Computed properties of MgY2Zn (Fm-3m)

This crystal was built from MgLa2Zn (Fm-3m) by replacing La by Y.

The geometry is from PBEsol (our DFT code, 420 eV cutoff) under symmetry constraints. Values from the hybrid HSE06 (our DFT code) follow a separate relaxation.

Computing times, on virtual CPUs of a shared AMD EPYC server
Method | k-points | One run
PBEsol (our DFT code) | 8×8×8 | 11 s on 1 CPU
r2SCAN (our DFT code) | 8×8×8 | 17 s on 1 CPU
MS0 (VASP) | 8×8×8 | not given
HISS (our DFT code) | 7×7×7 | 31 s on 2 CPUs
HSE06 (our DFT code) | 7×7×7 | 31 s on 2 CPUs
One run is the wall time to compute the 4-atom cell from scratch, at fixed geometry with those k-points, plus any analysis of its bands, orbitals and charges, which differs between methods.

The plasma energy is the unscreened one, from the bands' slopes on the Fermi surface, which was sampled on a fine grid of its own, and not on the k-mesh. It is not the plasmon's energy, which is shifted by transitions between bands. Among metals that have been measured, Drude fits to optical data mostly come within 10% of such values for simple and noble metals. They are up to about 40% lower for transition metals and their compounds, and lower still for strongly correlated ones. The resistivity is only the part that phonons cause in a perfect, ordered crystal, by the Boltzmann equation with harmonic phonons and no thermal expansion. In tests, half of 74 compounds measured 1.1 to 2 times r2SCAN's value, or 1.2 to 2.1 times PBEsol's, in part from their defects. A quarter measured more, carbides often several times as much, and a few about a third less than was computed. With a mean free path under about 3 nm a real metal's resistivity begins to saturate. That is left out, and may be why PBEsol puts titanium's and vanadium's about 25% high. Vanadium's is 60% high in r2SCAN, which makes its coupling too strong. HSE06 tends to make a metal's bands too wide and its moments too large, so a GGA is often nearer to measurement.

data_MgY2Zn
_symmetry_space_group_name_H-M 'Fm-3m'
_symmetry_Int_Tables_number 225
_cell_length_a 7.258
_cell_length_b 7.258
_cell_length_c 7.258
_cell_angle_alpha 90
_cell_angle_beta 90
_cell_angle_gamma 90
loop_
_atom_site_label
_atom_site_fract_x
_atom_site_fract_y
_atom_site_fract_z
Mg1 0 0 0
Zn1 0 0 0.5
Y1 0.25 0.25 0.25

At 0 K, PBEsol finds no imaginary vibration in a supercell of 32 atoms.

Property | Method and value
Formation energy (eV/atom) | PBEsol gives −0.190, HSE06 gives −0.235
Volume per atom (Å³) | PBEsol gives 23.89, HSE06 gives 25.23
Resistivity from phonons at 300 K (mean over directions), in μΩ cm | PBEsol gives 84.9
Drude plasma energy (mean over directions), in eV | PBEsol gives 2.95

It has no band gap in PBEsol, and the states at the Fermi level are mainly Y d. It has none in HISS or HSE06 either.